Relaxed structures: Sn2Te3

In Sn2Te3, one Te atom in 21 (3-fold site) was replaced by P, Se or Br. All runs used one cell of 35 atoms, in which the atoms and the lattice relaxed.

Sn2Te3 (R-3m), relaxed in r2SCAN+rVV10:
{"group": "R-3m", "cell": {"a": 4.252, "c": 30.252}, "sites": [["Sn", "6c", 0, 0, 0.3974], ["Te", "3a", 0, 0, 0], ["Te", "6c", 0, 0, 0.2146]]}

Sn2Te3 (R-3m), relaxed in rVV10:
{"group": "R-3m", "cell": {"a": 4.387, "c": 29.914}, "sites": [["Sn", "6c", 0, 0, 0.4], ["Te", "3a", 0, 0, 0], ["Te", "6c", 0, 0, 0.2102]]}

P substituting for Te (3-fold site) in Sn2Te3 (R-3m), 1 in 21, relaxed in r2SCAN+rVV10:
{"group": "R3", "cell": {"a": 11.203, "c": 29.96}, "sites": [["P", "3a", 0, 0, 0.0654], ["Sn", "3a", 0, 0, 0.6829], ["Sn", "3a", 0, 0, 0.8872], ["Sn", "9b", 0.0421, 0.2357, 0.5549], ["Sn", "9b", 0.0512, 0.2399, 0.3499], ["Sn", "9b", 0.1417, 0.714, 0.8875], ["Sn", "9b", 0.1577, 0.71, 0.6875], ["Te", "3a", 0, 0, 0.2856], ["Te", "3a", 0, 0, 0.4993], ["Te", "9b", 0.0466, 0.2349, 0.1652], ["Te", "9b", 0.0476, 0.2385, 0.9522], ["Te", "9b", 0.0506, 0.2407, 0.7387], ["Te", "9b", 0.1389, 0.71, 0.2861], ["Te", "9b", 0.1435, 0.718, 0.072], ["Te", "9b", 0.144, 0.7174, 0.4992]]}

P substituting for Te (3-fold site) in Sn2Te3 (R-3m), 1 in 21, relaxed in rVV10:
{"group": "R3", "cell": {"a": 11.556, "c": 29.661}, "sites": [["P", "3a", 0, 0, 0.929], ["Sn", "3a", 0, 0, 0.1153], ["Sn", "3a", 0, 0, 0.3152], ["Sn", "9b", 0.0427, 0.8258, 0.9758], ["Sn", "9b", 0.0473, 0.8079, 0.7814], ["Sn", "9b", 0.1387, 0.4314, 0.1142], ["Sn", "9b", 0.1444, 0.4263, 0.3149], ["Te", "3a", 0, 0, 0.5051], ["Te", "3a", 0, 0, 0.7144], ["Te", "9b", 0.0435, 0.806, 0.3808], ["Te", "9b", 0.051, 0.8109, 0.1715], ["Te", "9b", 0.0512, 0.8103, 0.5908], ["Te", "9b", 0.1427, 0.4286, 0.7143], ["Te", "9b", 0.1432, 0.4261, 0.9241], ["Te", "9b", 0.1467, 0.4339, 0.5058]]}

Se substituting for Te (3-fold site) in Sn2Te3 (R-3m), 1 in 21, relaxed in r2SCAN+rVV10:
{"group": "R3", "cell": {"a": 11.22, "c": 30.181}, "sites": [["Se", "3a", 0, 0, 0.9362], ["Sn", "3a", 0, 0, 0.1117], ["Sn", "3a", 0, 0, 0.3163], ["Sn", "9b", 0.0461, 0.8146, 0.9831], ["Sn", "9b", 0.0465, 0.8085, 0.7783], ["Sn", "9b", 0.1416, 0.4295, 0.1121], ["Sn", "9b", 0.1445, 0.4273, 0.3162], ["Te", "3a", 0, 0, 0.5004], ["Te", "3a", 0, 0, 0.7137], ["Te", "9b", 0.0465, 0.8088, 0.3806], ["Te", "9b", 0.0482, 0.8101, 0.1665], ["Te", "9b", 0.0509, 0.8095, 0.5947], ["Te", "9b", 0.142, 0.4277, 0.7142], ["Te", "9b", 0.1425, 0.4258, 0.9281], ["Te", "9b", 0.1447, 0.4317, 0.5001]]}

Se substituting for Te (3-fold site) in Sn2Te3 (R-3m), 1 in 21, relaxed in rVV10:
{"group": "R3", "cell": {"a": 11.58, "c": 29.796}, "sites": [["Se", "3a", 0, 0, 0.6452], ["Sn", "3a", 0, 0, 0.0284], ["Sn", "3a", 0, 0, 0.8287], ["Sn", "9b", 0.0459, 0.8163, 0.6942], ["Sn", "9b", 0.0462, 0.8078, 0.4951], ["Sn", "9b", 0.1408, 0.4301, 0.8289], ["Sn", "9b", 0.145, 0.427, 0.0281], ["Te", "3a", 0, 0, 0.2196], ["Te", "3a", 0, 0, 0.4281], ["Te", "9b", 0.0464, 0.8086, 0.0951], ["Te", "9b", 0.0486, 0.81, 0.8853], ["Te", "9b", 0.0517, 0.8102, 0.3046], ["Te", "9b", 0.1418, 0.4276, 0.4285], ["Te", "9b", 0.1424, 0.4264, 0.638], ["Te", "9b", 0.1454, 0.4328, 0.2188]]}

Br substituting for Te (3-fold site) in Sn2Te3 (R-3m), 1 in 21, relaxed in r2SCAN+rVV10:
{"group": "R3", "cell": {"a": 11.246, "c": 30.409}, "sites": [["Br", "3a", 0, 0, 0.9226], ["Sn", "3a", 0, 0, 0.5415], ["Sn", "3a", 0, 0, 0.7473], ["Sn", "9b", 0.0476, 0.2378, 0.2084], ["Sn", "9b", 0.0487, 0.2392, 0.4104], ["Sn", "9b", 0.1348, 0.7166, 0.5368], ["Sn", "9b", 0.1436, 0.7138, 0.746], ["Te", "3a", 0, 0, 0.1442], ["Te", "3a", 0, 0, 0.3561], ["Te", "9b", 0.0472, 0.2386, 0.8102], ["Te", "9b", 0.0474, 0.2353, 0.0244], ["Te", "9b", 0.0494, 0.241, 0.5955], ["Te", "9b", 0.1403, 0.7147, 0.9291], ["Te", "9b", 0.1437, 0.7114, 0.3583], ["Te", "9b", 0.1449, 0.7167, 0.1435]]}

Br substituting for Te (3-fold site) in Sn2Te3 (R-3m), 1 in 21, relaxed in rVV10:
{"group": "R3", "cell": {"a": 11.623, "c": 29.892}, "sites": [["Br", "3a", 0, 0, 0.9313], ["Sn", "3a", 0, 0, 0.113], ["Sn", "3a", 0, 0, 0.3129], ["Sn", "9b", 0.0462, 0.8092, 0.7803], ["Sn", "9b", 0.05, 0.8029, 0.9846], ["Sn", "9b", 0.1423, 0.4278, 0.1161], ["Sn", "9b", 0.1442, 0.4281, 0.3127], ["Te", "3a", 0, 0, 0.5061], ["Te", "3a", 0, 0, 0.7128], ["Te", "9b", 0.0453, 0.8095, 0.1703], ["Te", "9b", 0.0493, 0.8108, 0.38], ["Te", "9b", 0.0502, 0.8082, 0.59], ["Te", "9b", 0.1415, 0.4276, 0.7135], ["Te", "9b", 0.1417, 0.4257, 0.9236], ["Te", "9b", 0.1452, 0.432, 0.5036]]}
